Magnetic moments of EuGe2Si4C8 (Imm2)

The starting structure is that of SrSi6N8 (Imm2), with Sr replaced by Eu, N replaced by C, and the Si on one of its sites replaced by Ge.

VASP relaxed the atoms and the lattice in PBE+U, with PBE PAW potentials (C, Si, Ge_d, Eu), a 520 eV cutoff, Gaussian smearing of 0.1 eV, U = 6 eV on Eu f and 6×6×6 k-points along the computed cell's own vectors. The spins are collinear and spin–orbit coupling is left out, so no moment has an orbital part. An atom's moment is the part within a sphere round it, so the atoms' moments needn't add up to the cell's.

Computing times, on virtual CPUs of a shared Intel Xeon server
Method | k-points | Work | Runs | Total CPU time
PBE+U (VASP) | 6×6×6 | 1 cell of 15 atoms, relaxed | 4 | 5.3 h
A total includes any relaxation, mostly from another method's geometry, and further runs for band edges, spin states, other properties or references, whose cells and meshes can differ.

The atoms moved far, or the cell changed much in shape, as it relaxed. So its bonds may not be those of the starting structure. The PBE+U formation energy is against the pure elements, each relaxed by the same method, and has no fitted corrections. In a test on known compounds, such values lay typically 0.05 eV per atom from measured enthalpies, and over 0.18 in one case of ten.

The crystal is orthorhombic (Imm2). Its 15-atom cell in extended XYZ format, in Å:
15
Lattice="-3.5184 5.0644 2.7303 3.5184 -5.0644 2.7303 3.5184 5.0644 -2.7303" pbc="T T T"
C 2.842 0 0.954
C 1.548 1.953 -1.021
C 0 0.77 1.522
C 1.97 3.111 1.709
C 4.195 0 0.954
C 5.489 1.953 -1.021
C -1.97 3.111 1.709
C 3.518 4.295 -1.209
Si 1.549 1.599 0.797
Si -1.969 3.465 3.527
Si 5.487 1.599 0.797
Si 1.969 3.465 3.527
Ge 0 1.176 3.565
Ge 3.518 3.888 0.835
Eu 0 5.064 0.964

Spin moments in μB, in the same order of atoms:
PBE+U: 0.00 0.00 0.00 0.00 0.00 0.00 0.00 0.00 0.00 0.00 0.00 0.00 0.00 0.00 6.69

Net spin moment of the 15-atom cell: PBE+U gives 7.00 μB
Formation energy: PBE+U gives 0.347 eV/atom
Volume: PBE+U gives 12.97 Å³ per atom

In PBE+U the state given has parallel spins, and no gap or one of under 0.1 eV. Its spins started with sizes of 7 μB on Eu. The crystal was relaxed from a start with parallel spins. No other order was tried, so the true one is left open. The relaxation kept the symmetry of the atoms and their starting spins. Any distortions of under 0.02 Å were then averaged out.

As the formation energy is positive, the crystal is unstable against its elements in this method.